Crystal record: CdPb3Te4 (Pmm2)

CdPb3Te4 was modelled from CdHg3Te4 (Pmm2; itself made from HgTe by substitution) by replacing Hg by Pb.

Method
r2SCAN: meta-GGA DFT (our DFT code), gave the structure
HSE06: hybrid DFT (our DFT code), relaxed for itself
PBEsol: plane-wave DFT (our DFT code), relaxed for itself

Computing times, on virtual CPUs of a shared AMD EPYC server
Method | k-points | One run
r2SCAN (our DFT code) | 8×4×6 | 2.6 min on 1 CPU
r2SCAN (VASP) | 8×4×6 | not given
PBEsol (our DFT code) | 8×4×6 | 82 s on 1 CPU
SCAN (VASP) | 8×4×6 | not given
v2-sregTM (VASP) | 8×4×6 | not given
PBE0 (our DFT code) | 5×2×4 | 84 s on 2 CPUs
HSE06 (our DFT code) | 8×4×6 | 91 s on 8 CPUs
One run is the wall time to compute the 8-atom cell from scratch, at fixed geometry with those k-points, plus any analysis of its bands, orbitals and charges, which differs between methods. Semilocal runs correct the energies, forces and stresses of PBE0 (our DFT code) for a coarse k-mesh, and a single run's time leaves them out.

The cell's proportions changed by 95% as it relaxed. Spin-orbit coupling is left out of the properties listed below, though the crystal holds Pb and Te.

Structure
The crystal is orthorhombic (Pmm2). Its primitive cell in extended XYZ format, in Å:
8
Lattice="4.5989 0 0 0 12.7292 0 0 0 4.6297" pbc="T T T"
Cd 2.299 6.365 2.245
Te 0 6.365 3.982
Te 2.299 9.362 1.601
Te 0 0 3.931
Te 2.299 3.368 1.601
Pb 0 9.495 4.033
Pb 2.299 0 1.722
Pb 0 3.234 4.033

Properties
Property | Method and value
Band gap (eV) | r2SCAN gives 0.32, HSE06 gives 0.54, PBEsol gives 0.00
Formation energy (eV/atom) | r2SCAN gives −0.470, HSE06 gives −0.440, PBEsol gives −0.327
Volume per atom (Å³) | r2SCAN gives 33.88, HSE06 gives 33.72, PBEsol gives 32.21
Bulk modulus (GPa) | HSE06 gives 31, PBEsol gives 39
Harmonic-mean electron mass (m_e) | r2SCAN gives 0.229, HSE06 gives 0.227

In r2SCAN the gap is indirect; the valence edge is mainly Te p and Pb s; the conduction edge is mainly Cd s and Pb p. PBE0 typically makes a semiconductor's gap 0.5 eV too wide. The hybrid PBE0 in our DFT code disagrees on the band gap, giving 1.16 eV.

Stability
At 0 K, r2SCAN finds no imaginary vibration at the zone centre, though the machine-learned potential PET-OMat-S finds a vibration that is very soft or unstable.